Relaxed structures: Sc4InAl2N7

One point defect at a time was put into Sc4InAl2N7: N vacancy (site 3 of 7); N vacancy (site 5 of 7); Sc vacancy (site 4 of 4). The perfect cell has 42 atoms. Its lattice was held, and the atoms relaxed.

Sc4InAl2N7 (Cm), relaxed in r2SCAN:
{"group": "Cm", "cell": {"a": 13.579, "b": 3.115, "c": 7.658, "beta": 112.37}, "sites": [["Al", "2a", 0.2141, 0.5, 0.1362], ["Al", "2a", 0.2852, 0, 0.8654], ["In", "2a", 0.3569, 0.5, 0.5716], ["N", "2a", 0.0029, 0, 0.4977], ["N", "2a", 0.0747, 0.5, 0.2142], ["N", "2a", 0.1506, 0, 0.9382], ["N", "2a", 0.2179, 0.5, 0.6609], ["N", "2a", 0.2771, 0, 0.3294], ["N", "2a", 0.3478, 0.5, 0.0604], ["N", "2a", 0.4264, 0, 0.7974], ["Sc", "2a", 0.0767, 0.5, 0.7209], ["Sc", "2a", 0.1453, 0, 0.4279], ["Sc", "2a", 0.4244, 0, 0.2789], ["Sc", "2a", 0.5, 0.5, 0.0008]]}

Sc4InAl2N7 (Cm), relaxed in PBEsol:
{"group": "Cm", "cell": {"a": 13.52, "b": 3.105, "c": 7.63, "beta": 112.47}, "sites": [["Al", "2a", 0.2136, 0.5, 0.1363], ["Al", "2a", 0.2853, 0, 0.8652], ["In", "2a", 0.357, 0.5, 0.5709], ["N", "2a", 0.0034, 0, 0.4973], ["N", "2a", 0.0744, 0.5, 0.2148], ["N", "2a", 0.1498, 0, 0.9374], ["N", "2a", 0.2175, 0.5, 0.6606], ["N", "2a", 0.2767, 0, 0.3285], ["N", "2a", 0.3485, 0.5, 0.0609], ["N", "2a", 0.427, 0, 0.7981], ["Sc", "2a", 0, 0, 0.0012], ["Sc", "2a", 0.0762, 0.5, 0.7211], ["Sc", "2a", 0.1455, 0, 0.429], ["Sc", "2a", 0.4249, 0, 0.2789]]}

Sc4InAl2N7 (Cm), relaxed in r2SCAN+rVV10:
{"group": "Cm", "cell": {"a": 13.552, "b": 3.11, "c": 7.644, "beta": 112.38}, "sites": [["Al", "2a", 0.214, 0.5, 0.1363], ["Al", "2a", 0.2852, 0, 0.8652], ["In", "2a", 0.3568, 0.5, 0.5712], ["N", "2a", 0.0029, 0, 0.4977], ["N", "2a", 0.0748, 0.5, 0.2143], ["N", "2a", 0.1505, 0, 0.9382], ["N", "2a", 0.2179, 0.5, 0.6609], ["N", "2a", 0.2771, 0, 0.3295], ["N", "2a", 0.3479, 0.5, 0.0604], ["N", "2a", 0.4264, 0, 0.7972], ["Sc", "2a", 0.0764, 0.5, 0.721], ["Sc", "2a", 0.1454, 0, 0.4284], ["Sc", "2a", 0.4245, 0, 0.2788], ["Sc", "2a", 0.5, 0.5, 0.0009]]}

Sc4InAl2N7 (Cm), relaxed in r2SCAN50:
{"group": "Cm", "cell": {"a": 13.465, "b": 3.089, "c": 7.589, "beta": 112.3}, "sites": [["Al", "2a", 0.2142, 0.5, 0.1361], ["Al", "2a", 0.2849, 0, 0.865], ["In", "2a", 0.3568, 0.5, 0.5724], ["N", "2a", 0.0023, 0, 0.4982], ["N", "2a", 0.0748, 0.5, 0.2135], ["N", "2a", 0.1508, 0, 0.938], ["N", "2a", 0.2181, 0.5, 0.6597], ["N", "2a", 0.2781, 0, 0.3323], ["N", "2a", 0.3479, 0.5, 0.0606], ["N", "2a", 0.4264, 0, 0.796], ["Sc", "2a", 0.0765, 0.5, 0.7207], ["Sc", "2a", 0.1455, 0, 0.4276], ["Sc", "2a", 0.4239, 0, 0.2792], ["Sc", "2a", 0.4999, 0.5, 0.0007]]}

Sc4InAl2N7 (Cm), relaxed in HSE06:
{"group": "Cm", "cell": {"a": 13.545, "b": 3.108, "c": 7.638, "beta": 112.37}, "sites": [["Al", "2a", 0.2141, 0.5, 0.136], ["Al", "2a", 0.2851, 0, 0.8652], ["In", "2a", 0.3569, 0.5, 0.5722], ["N", "2a", 0.0028, 0, 0.4978], ["N", "2a", 0.0746, 0.5, 0.2141], ["N", "2a", 0.1504, 0, 0.9377], ["N", "2a", 0.2178, 0.5, 0.6601], ["N", "2a", 0.2774, 0, 0.3303], ["N", "2a", 0.3481, 0.5, 0.0608], ["N", "2a", 0.4267, 0, 0.7974], ["Sc", "2a", 0.0767, 0.5, 0.7207], ["Sc", "2a", 0.1453, 0, 0.4275], ["Sc", "2a", 0.4241, 0, 0.2791], ["Sc", "2a", 0.5, 0.5, 0.0009]]}

A neutral N vacancy (site 3 of 7) in Sc4InAl2N7 (Cm), 42-atom cell, relaxed in r2SCAN:
41
Lattice="-2.8866 0 7.0931 6.7895 -4.6728 -0.0267 6.7895 4.6728 -0.0267" pbc="T T T"
Sc 6.796 -4.634 0
Sc 6.796 1.519 0
N 4.564 -1.558 0.407
N 11.357 -0.003 0.379
N 4.568 1.56 0.405
Al 2.529 -1.558 0.919
Al 9.316 0.002 0.915
Al 2.527 1.556 0.942
N 7.209 -3.119 1.41
N 7.209 0.003 1.41
N 7.212 3.115 1.389
Sc 4.949 -3.105 1.968
Sc 4.949 -0.011 1.968
Sc 4.949 3.115 1.974
N 9.64 -1.558 2.371
N 2.851 0.011 2.392
N 9.641 1.547 2.365
In 7.497 -1.558 3.018
In 0.704 -0.002 3.028
In 7.494 1.56 3.001
N 5.302 -1.558 3.531
N 12.087 -0.009 3.518
N 5.297 1.566 3.545
Sc 3.18 -1.558 4.033
Sc 9.939 0.039 3.958
Sc 3.15 1.519 3.985
N 1.107 -1.558 4.729
N 7.895 -0.016 4.724
N 1.105 1.574 4.751
Sc 5.707 -3.131 5.075
Sc 5.707 0.016 5.075
Sc 5.821 3.115 5.07
N 3.501 -3.133 5.556
N 3.501 0.018 5.556
Al 8.062 -1.558 6.125
Al 1.409 0.021 6.123
Al 8.199 1.537 6.097
N 6.145 1.562 6.636
N 6.136 -1.558 6.651
N -0.645 -0.004 6.663
Sc 3.895 -1.558 7.047

A neutral N vacancy (site 3 of 7) in Sc4InAl2N7 (Cm), 42-atom cell, relaxed in PBEsol:
41
Lattice="-2.8813 0 7.0653 6.7598 -4.6569 -0.0336 6.7598 4.6569 -0.0336" pbc="T T T"
Sc 6.766 -4.617 -0.007
Sc 6.766 1.512 -0.007
N 4.551 -1.552 0.407
N 11.316 -0.001 0.373
N 4.556 1.554 0.407
Al 2.514 -1.552 0.918
Al 9.274 0.001 0.901
Al 2.514 1.552 0.934
N 7.17 -3.108 1.39
N 7.17 0.004 1.39
N 7.174 3.105 1.37
Sc 4.931 -3.094 1.954
Sc 4.931 -0.011 1.954
Sc 4.931 3.105 1.961
N 9.6 1.544 2.348
N 9.6 -1.552 2.354
N 2.84 0.009 2.382
In 7.456 -1.552 3
In 0.692 -0.002 3.019
In 7.452 1.554 2.986
N 5.268 -1.552 3.513
N 12.02 -0.01 3.494
N 5.261 1.563 3.528
Sc 9.889 0.042 3.921
Sc 3.164 -1.552 4.006
Sc 3.13 1.511 3.954
N 1.099 -1.552 4.717
N 7.858 -0.014 4.699
N 1.098 1.566 4.733
Sc 5.673 -3.12 5.049
Sc 5.673 0.015 5.049
Sc 5.789 3.105 5.043
N 3.486 -3.122 5.524
N 3.486 0.017 5.524
Al 8.038 -1.552 6.086
Al 1.404 0.018 6.094
Al 8.163 1.534 6.06
N 6.098 -1.552 6.611
N -0.658 -0.004 6.63
N 6.102 1.557 6.596
Sc 3.871 -1.552 7.01

A neutral N vacancy (site 3 of 7) in Sc4InAl2N7 (Cm), 42-atom cell, relaxed in r2SCAN+rVV10:
41
Lattice="-2.8816 0 7.0799 6.776 -4.6644 -0.0274 6.776 4.6644 -0.0274" pbc="T T T"
Sc 6.783 -4.627 -0.002
Sc 6.783 1.518 -0.002
N 4.556 -1.555 0.406
N 11.336 -0.003 0.377
N 4.56 1.558 0.404
Al 2.523 -1.555 0.92
Al 9.296 0.002 0.914
Al 2.52 1.553 0.941
N 7.194 -3.113 1.408
N 7.194 0.004 1.408
N 7.197 3.11 1.387
Sc 4.943 -3.099 1.963
Sc 4.943 -0.01 1.963
Sc 4.942 3.11 1.968
N 9.621 -1.555 2.365
N 2.845 0.01 2.387
N 9.621 1.545 2.359
In 7.481 -1.555 3.013
In 0.702 -0.002 3.025
In 7.478 1.557 2.997
N 5.291 -1.555 3.524
N 12.062 -0.009 3.51
N 5.286 1.564 3.538
Sc 9.92 0.038 3.948
Sc 3.174 -1.555 4.022
Sc 3.144 1.517 3.975
N 1.104 -1.555 4.721
N 7.878 -0.016 4.714
N 1.102 1.571 4.742
Sc 5.694 -3.125 5.066
Sc 5.694 0.016 5.066
Sc 5.806 3.11 5.061
N 3.493 -3.128 5.544
N 3.493 0.018 5.544
Al 8.049 -1.555 6.111
Al 1.407 0.02 6.11
Al 8.183 1.535 6.083
N 6.122 -1.555 6.637
N 6.131 1.559 6.623
N -0.645 -0.004 6.65
Sc 3.886 -1.555 7.033

A neutral N vacancy (site 3 of 7) in Sc4InAl2N7 (Cm), 42-atom cell, relaxed in HSE06:
41
Lattice="-2.8795 0 7.0746 6.7726 -4.6626 -0.0267 6.7726 4.6626 -0.0267" pbc="T T T"
Sc 6.783 -4.623 -0.001
Sc 6.783 1.515 -0.001
N 4.553 -1.554 0.408
N 11.331 -0.004 0.379
N 4.558 1.558 0.406
Al 2.524 -1.554 0.919
Al 9.293 0.003 0.915
Al 2.52 1.552 0.942
N 7.186 -3.112 1.408
N 7.186 0.004 1.408
N 7.187 3.108 1.386
Sc 4.936 -3.098 1.964
Sc 4.936 -0.01 1.964
Sc 4.936 3.108 1.969
N 9.617 -1.554 2.371
N 2.843 0.011 2.39
N 9.616 1.544 2.363
In 7.479 -1.554 3.006
In 0.703 -0.003 3.017
In 7.476 1.557 2.99
N 5.289 -1.554 3.52
N 12.058 -0.008 3.508
N 5.286 1.562 3.535
Sc 3.172 -1.554 4.026
Sc 9.915 0.039 3.951
Sc 3.142 1.515 3.978
N 1.103 -1.554 4.71
N 7.875 -0.017 4.706
N 1.103 1.571 4.733
Sc 5.698 -3.123 5.059
Sc 5.698 0.015 5.059
Sc 5.809 3.108 5.055
N 3.496 -3.127 5.543
N 3.496 0.019 5.543
Al 8.039 -1.554 6.111
Al 1.405 0.02 6.108
Al 8.178 1.534 6.082
N 6.117 -1.554 6.631
N -0.647 -0.004 6.643
N 6.126 1.558 6.616
Sc 3.885 -1.554 7.029

A neutral N vacancy (site 5 of 7) in Sc4InAl2N7 (Cm), 42-atom cell, relaxed in r2SCAN:
41
Lattice="-2.8866 0 7.0931 6.7895 -4.6728 -0.0267 6.7895 4.6728 -0.0267" pbc="T T T"
N 4.573 -1.557 0.413
N 11.365 0 0.391
N 4.573 1.557 0.413
Al 9.327 0 0.939
Al 2.494 -1.517 0.984
Al 2.494 1.517 0.984
N 7.22 -3.108 1.395
N 7.223 0 1.414
N 7.22 3.108 1.395
Sc 4.947 -3.044 1.874
Sc 4.947 3.044 1.874
Sc 4.949 0 1.971
N 9.667 -1.532 2.374
N 2.809 0 2.385
N 9.667 1.532 2.374
In 7.499 -1.571 2.99
In 7.499 1.571 2.99
In 0.503 0 3.072
N 5.313 -1.577 3.525
N 5.313 1.577 3.525
Sc 3.166 -1.559 4.023
Sc 9.869 0 4.045
Sc 3.166 1.559 4.023
N 7.886 0 4.726
N 1.103 -1.581 4.764
N 1.103 1.581 4.764
Sc 5.71 0 5.064
Sc 5.772 -3.043 5.157
Sc 5.772 3.043 5.157
N 3.547 -3.13 5.528
N 3.509 0 5.549
N 3.547 3.13 5.528
Al 8.169 -1.553 6.086
Al 1.4 0 6.101
Al 8.169 1.553 6.086
N 6.154 -1.551 6.641
N 6.154 1.551 6.641
N -0.631 0 6.654
Sc 3.913 -1.541 7.041
Sc 3.913 1.541 7.041
Sc -2.867 0 7.058

A neutral N vacancy (site 5 of 7) in Sc4InAl2N7 (Cm), 42-atom cell, relaxed in PBEsol:
41
Lattice="-2.8813 0 7.0653 6.7598 -4.6569 -0.0336 6.7598 4.6569 -0.0336" pbc="T T T"
N 4.56 -1.551 0.413
N 11.323 0 0.384
N 4.56 1.551 0.413
Al 9.284 0 0.925
Al 2.481 -1.516 0.979
Al 2.481 1.516 0.979
N 7.178 -3.097 1.376
N 7.183 0 1.395
N 7.178 3.097 1.376
Sc 4.931 -3.034 1.86
Sc 4.931 3.034 1.86
Sc 4.929 0 1.958
N 9.628 -1.527 2.355
N 2.795 0 2.376
N 9.628 1.527 2.355
In 7.459 -1.566 2.974
In 7.459 1.566 2.974
In 0.483 0 3.066
N 5.277 -1.57 3.508
N 5.277 1.57 3.508
Sc 3.148 -1.553 3.995
Sc 9.822 0 4.011
Sc 3.148 1.553 3.995
N 1.095 -1.575 4.747
N 7.849 0 4.702
N 1.095 1.575 4.747
Sc 5.674 0 5.038
Sc 5.738 -3.031 5.131
Sc 5.738 3.031 5.131
N 3.529 -3.119 5.497
N 3.493 0 5.518
N 3.529 3.119 5.497
Al 8.14 -1.547 6.049
Al 8.14 1.547 6.049
Al 1.393 0 6.071
N 6.113 -1.545 6.602
N -0.642 0 6.619
N 6.113 1.545 6.602
Sc 3.887 -1.535 7.005
Sc -2.859 0 7.028
Sc 3.887 1.535 7.005

A neutral N vacancy (site 5 of 7) in Sc4InAl2N7 (Cm), 42-atom cell, relaxed in r2SCAN+rVV10:
41
Lattice="-2.8816 0 7.0799 6.776 -4.6644 -0.0274 6.776 4.6644 -0.0274" pbc="T T T"
N 4.565 -1.554 0.412
N 11.344 0 0.39
N 4.565 1.554 0.412
Al 9.308 0 0.936
Al 2.49 -1.517 0.981
Al 2.49 1.517 0.981
N 7.203 -3.102 1.393
N 7.207 0 1.412
N 7.203 3.102 1.393
Sc 4.941 -3.041 1.872
Sc 4.941 3.041 1.872
Sc 4.941 0 1.966
N 9.648 -1.53 2.368
N 2.802 0 2.381
N 9.648 1.53 2.368
In 7.484 -1.567 2.987
In 7.484 1.567 2.987
In 0.504 0 3.069
N 5.301 -1.574 3.519
N 5.301 1.574 3.519
Sc 3.159 -1.555 4.012
Sc 9.853 0 4.031
Sc 3.159 1.555 4.012
N 7.87 0 4.715
N 1.099 -1.577 4.752
N 1.099 1.577 4.752
Sc 5.757 -3.039 5.145
Sc 5.697 0 5.056
Sc 5.757 3.039 5.145
N 3.537 -3.123 5.518
N 3.5 0 5.538
N 3.537 3.123 5.518
Al 8.156 -1.551 6.073
Al 1.398 0 6.089
Al 8.156 1.551 6.073
N 6.14 -1.549 6.628
N -0.632 0 6.641
N 6.14 1.549 6.628
Sc 3.904 -1.539 7.028
Sc -2.862 0 7.045
Sc 3.904 1.539 7.028

A neutral N vacancy (site 5 of 7) in Sc4InAl2N7 (Cm), 42-atom cell, relaxed in HSE06:
41
Lattice="-2.8795 0 7.0746 6.7726 -4.6626 -0.0267 6.7726 4.6626 -0.0267" pbc="T T T"
N 4.562 -1.553 0.414
N 11.34 0 0.393
N 4.562 1.553 0.414
Al 9.303 0 0.936
Al 2.489 -1.516 0.979
Al 2.489 1.516 0.979
N 7.196 -3.101 1.394
N 7.199 0 1.411
N 7.196 3.101 1.394
Sc 4.932 -3.038 1.873
Sc 4.932 3.038 1.873
Sc 4.936 0 1.967
N 9.644 -1.528 2.374
N 2.803 0 2.383
N 9.644 1.528 2.374
In 7.481 -1.567 2.979
In 7.481 1.567 2.979
In 0.522 0 3.058
N 5.299 -1.575 3.515
N 5.299 1.575 3.515
Sc 3.158 -1.555 4.017
Sc 9.845 0 4.036
Sc 3.158 1.555 4.017
N 1.096 -1.576 4.742
N 7.864 0 4.707
N 1.096 1.576 4.742
Sc 5.761 -3.038 5.14
Sc 5.701 0 5.05
Sc 5.761 3.038 5.14
N 3.54 -3.123 5.515
N 3.503 0 5.536
N 3.54 3.123 5.515
Al 8.15 -1.55 6.071
Al 1.395 0 6.089
Al 8.15 1.55 6.071
N 6.135 -1.548 6.622
N -0.633 0 6.633
N 6.135 1.548 6.622
Sc 3.904 -1.539 7.023
Sc -2.86 0 7.04
Sc 3.904 1.539 7.023

A neutral Sc vacancy (site 4 of 4) in Sc4InAl2N7 (Cm), 42-atom cell, spin-polarized, relaxed in r2SCAN:
41
Lattice="-2.8866 0 7.0931 6.7895 -4.6728 -0.0267 6.7895 4.6728 -0.0267" pbc="T T T"
Sc 6.762 -1.558 -0.02
Sc 6.74 1.595 0.006
Sc 6.74 4.635 0.006
N 11.325 0.066 0.298
N 4.535 1.491 0.325
N 4.553 -1.558 0.418
Al 2.544 -1.558 0.901
Al 9.398 -0.026 0.921
Al 2.608 1.583 0.948
N 7.173 -3.118 1.421
N 7.173 0.003 1.421
N 7.42 3.115 1.359
Sc 4.945 -3.199 1.971
Sc 4.945 0.083 1.971
N 9.565 -1.558 2.327
N 2.872 0.038 2.411
N 9.661 1.52 2.385
In 7.439 -1.558 3.04
In 0.655 -0.041 2.996
In 7.444 1.598 2.969
N 5.289 -1.558 3.541
N 5.312 -4.588 3.637
N 5.312 1.473 3.637
Sc 3.169 -1.558 4.016
Sc 9.98 -0.011 3.976
Sc 3.19 1.568 4.003
N 1.092 -1.558 4.735
N 7.89 -0.015 4.689
N 1.101 1.573 4.716
Sc 5.706 3.115 5.021
Sc 5.73 -3.12 5.117
Sc 5.73 0.004 5.117
N 3.495 -3.105 5.561
N 3.495 -0.011 5.561
N 3.505 3.115 5.562
Al 1.394 -0.01 6.103
Al 8.184 1.568 6.076
Al 8.2 -1.558 6.174
N -0.642 0.003 6.647
N 6.147 1.555 6.62
N 6.143 -1.558 6.653

A neutral Sc vacancy (site 4 of 4) in Sc4InAl2N7 (Cm), 42-atom cell, spin-polarized, relaxed in PBEsol (doubtful):
41
Lattice="-2.8813 0 7.0653 6.7598 -4.6569 -0.0336 6.7598 4.6569 -0.0336" pbc="T T T"
Sc 6.718 1.586 -0.013
Sc 6.718 4.623 -0.013
N 11.284 0.063 0.294
N 4.524 1.489 0.328
N 4.537 -1.552 0.419
Al 2.534 -1.552 0.899
Al 9.35 -0.049 0.933
Al 2.59 1.601 0.967
N 7.378 3.105 1.341
N 7.118 -3.113 1.386
N 7.118 0.008 1.386
Sc 4.935 -3.181 1.952
Sc 4.935 0.077 1.952
N 9.511 -1.552 2.349
N 2.857 0.035 2.396
N 9.616 1.517 2.363
In 7.402 1.59 2.95
In 7.425 -1.552 3.011
In 0.643 -0.037 2.983
N 5.259 -1.552 3.525
N 5.285 -4.57 3.616
N 5.285 1.466 3.616
Sc 9.929 -0.028 3.918
Sc 3.151 -1.552 3.989
Sc 3.17 1.581 3.952
N 1.083 -1.552 4.719
N 7.855 -0.004 4.696
N 1.095 1.556 4.729
Sc 5.674 3.105 4.996
Sc 5.699 -3.108 5.09
Sc 5.699 0.003 5.09
N 3.483 -3.093 5.526
N 3.483 -0.011 5.526
N 3.489 3.105 5.526
Al 8.145 1.559 6.033
Al 8.163 -1.552 6.138
Al 1.385 -0.006 6.067
N 6.099 -1.552 6.622
N -0.654 0.002 6.615
N 6.105 1.55 6.582
Sc 3.845 -1.552 7.031

A neutral Sc vacancy (site 4 of 4) in Sc4InAl2N7 (Cm), 42-atom cell, spin-polarized, relaxed in r2SCAN+rVV10:
41
Lattice="-2.8816 0 7.0799 6.776 -4.6644 -0.0274 6.776 4.6644 -0.0274" pbc="T T T"
Sc 6.75 -1.555 -0.023
Sc 6.727 1.592 0.006
Sc 6.727 4.627 0.006
N 11.304 0.064 0.3
N 4.528 1.491 0.327
N 4.547 -1.555 0.416
Al 2.54 -1.555 0.902
Al 9.375 -0.025 0.921
Al 2.599 1.579 0.949
N 7.164 -3.111 1.417
N 7.164 0.002 1.417
N 7.4 3.11 1.356
Sc 4.938 -3.192 1.966
Sc 4.938 0.082 1.966
N 9.548 -1.555 2.323
N 2.864 0.034 2.406
N 9.64 1.52 2.379
In 7.426 -1.555 3.034
In 0.651 -0.041 2.993
In 7.427 1.596 2.966
N 5.278 -1.555 3.534
N 5.299 -4.583 3.626
N 5.299 1.473 3.626
Sc 3.161 -1.555 4.005
Sc 9.958 -0.011 3.965
Sc 3.182 1.566 3.992
N 1.09 -1.555 4.726
N 7.873 -0.015 4.68
N 1.097 1.569 4.708
Sc 5.693 3.11 5.012
Sc 5.717 -3.114 5.107
Sc 5.717 0.004 5.107
N 3.488 -3.1 5.548
N 3.488 -0.01 5.548
N 3.498 3.11 5.55
Al 1.393 -0.011 6.09
Al 8.169 1.565 6.062
Al 8.184 -1.555 6.162
N 6.129 -1.555 6.639
N -0.641 0.003 6.634
N 6.135 1.552 6.607

A neutral Sc vacancy (site 4 of 4) in Sc4InAl2N7 (Cm), 42-atom cell, spin-polarized, relaxed in HSE06:
41
Lattice="-2.8795 0 7.0746 6.7726 -4.6626 -0.0267 6.7726 4.6626 -0.0267" pbc="T T T"
Sc 6.749 -1.554 -0.021
Sc 6.728 1.592 0.009
Sc 6.728 4.625 0.009
N 11.301 0.065 0.301
N 4.528 1.49 0.328
N 4.545 -1.554 0.418
Al 2.535 -1.554 0.901
Al 9.37 -0.011 0.909
Al 2.598 1.565 0.936
N 7.165 -3.104 1.42
N 7.165 -0.004 1.42
N 7.398 3.108 1.356
Sc 4.93 -3.19 1.969
Sc 4.93 0.081 1.969
N 9.55 -1.554 2.304
N 2.864 0.037 2.411
N 9.637 1.518 2.384
In 7.406 -1.554 3.038
In 0.653 -0.041 2.987
In 7.425 1.595 2.96
N 5.27 -1.554 3.532
N 5.298 -4.579 3.626
N 5.298 1.47 3.626
Sc 3.157 -1.554 4.005
Sc 9.951 -0.004 3.975
Sc 3.179 1.558 4.002
N 1.089 -1.554 4.721
N 7.873 -0.019 4.668
N 1.1 1.573 4.695
Sc 5.694 3.108 5.009
Sc 5.72 -3.113 5.103
Sc 5.72 0.005 5.103
N 3.487 -3.099 5.547
N 3.487 -0.009 5.547
N 3.494 3.108 5.549
Al 1.39 -0.011 6.087
Al 8.163 1.565 6.06
Al 8.178 -1.554 6.164
N 6.124 -1.554 6.627
N -0.642 0.003 6.626
N 6.131 1.551 6.6
